Relaxed structures: Cd3HgSe2Te2

In Cd3HgSe2Te2, every Cd atom was replaced by Mg, Zn or Pb. Each began in the structure of Cd3HgSe2Te2, and the atoms and the lattice relaxed within its symmetry.

Cd3HgSe2Te2 (Amm2), relaxed in HSE06 (VASP):
{"group": "Amm2", "cell": {"a": 4.505, "b": 9.003, "c": 12.692}, "sites": [["Cd", "2a", 0, 0, 0.5108], ["Cd", "4e", 0.5, 0.2489, 0.2414], ["Hg", "2a", 0, 0, 0.0051], ["Se", "2b", 0.5, 0, 0.1248], ["Se", "2b", 0.5, 0, 0.6264], ["Te", "4d", 0, 0.2477, 0.375]]}

Cd3HgSe2Te2 (Amm2), relaxed in PBEsol (VASP):
{"group": "Amm2", "cell": {"a": 4.467, "b": 8.918, "c": 12.576}, "sites": [["Cd", "2a", 0, 0, 0.5105], ["Cd", "4e", 0.5, 0.2493, 0.2414], ["Hg", "2a", 0, 0, 0.006], ["Se", "2b", 0.5, 0, 0.1254], ["Se", "2b", 0.5, 0, 0.6261], ["Te", "4d", 0, 0.2476, 0.3746]]}

Zn3HgSe2Te2 (Amm2), relaxed in r2SCAN (VASP):
{"group": "Amm2", "cell": {"a": 4.261, "b": 8.503, "c": 12.018}, "sites": [["Hg", "2a", 0, 0, 0.006], ["Se", "2b", 0.5, 0, 0.1384], ["Se", "2b", 0.5, 0, 0.6248], ["Te", "4d", 0, 0.2389, 0.3691], ["Zn", "2a", 0, 0, 0.5099], ["Zn", "4e", 0.5, 0.2477, 0.7414]]}

Pb3HgSe2Te2 (Amm2), relaxed in PBEsol (VASP):
{"group": "Amm2", "cell": {"a": 4.435, "b": 11.862, "c": 9.367}, "sites": [["Hg", "2a", 0, 0, 0.0226], ["Pb", "2a", 0, 0, 0.449], ["Pb", "4e", 0.5, 0.2441, 0.6762], ["Se", "2b", 0.5, 0, 0.1984], ["Se", "2b", 0.5, 0, 0.6479], ["Te", "4d", 0, 0.2251, 0.9148]]}

Pb3HgSe2Te2 (Amm2), relaxed in r2SCAN (VASP):
{"group": "Amm2", "cell": {"a": 4.483, "b": 11.99, "c": 9.616}, "sites": [["Hg", "2a", 0, 0, 0.0229], ["Pb", "2a", 0, 0, 0.4459], ["Pb", "4e", 0.5, 0.2419, 0.6847], ["Se", "2b", 0.5, 0, 0.1939], ["Se", "2b", 0.5, 0, 0.6388], ["Te", "4d", 0, 0.2238, 0.9146]]}

Zn3HgSe2Te2 (Amm2), held on the lattice of Cd3HgSe2Te2, relaxed in HSE06 (VASP):
{"group": "Amm2", "cell": {"a": 4.505, "b": 9.003, "c": 12.692}, "sites": [["Hg", "2a", 0, 0, 0.0038], ["Se", "2b", 0.5, 0, 0.1347], ["Se", "2b", 0.5, 0, 0.6259], ["Te", "4d", 0, 0.2403, 0.3704], ["Zn", "2a", 0, 0, 0.5097], ["Zn", "4e", 0.5, 0.2466, 0.2425]]}

Zn3HgSe2Te2 (Amm2), held on the lattice of Cd3HgSe2Te2, relaxed in PBEsol (VASP):
{"group": "Amm2", "cell": {"a": 4.467, "b": 8.918, "c": 12.576}, "sites": [["Hg", "2a", 0, 0, 0.005], ["Se", "2b", 0.5, 0, 0.1358], ["Se", "2b", 0.5, 0, 0.6257], ["Te", "4d", 0, 0.2399, 0.3697], ["Zn", "2a", 0, 0, 0.509], ["Zn", "4e", 0.5, 0.248, 0.2425]]}

Zn3HgSe2Te2 (Amm2), held on the lattice of Cd3HgSe2Te2, relaxed in r2SCAN (VASP):
{"group": "Amm2", "cell": {"a": 4.507, "b": 9.007, "c": 12.663}, "sites": [["Hg", "2a", 0, 0, 0.0045], ["Se", "2b", 0.5, 0, 0.1368], ["Se", "2b", 0.5, 0, 0.6256], ["Te", "4d", 0, 0.2398, 0.3697], ["Zn", "2a", 0, 0, 0.5088], ["Zn", "4e", 0.5, 0.2477, 0.2424]]}
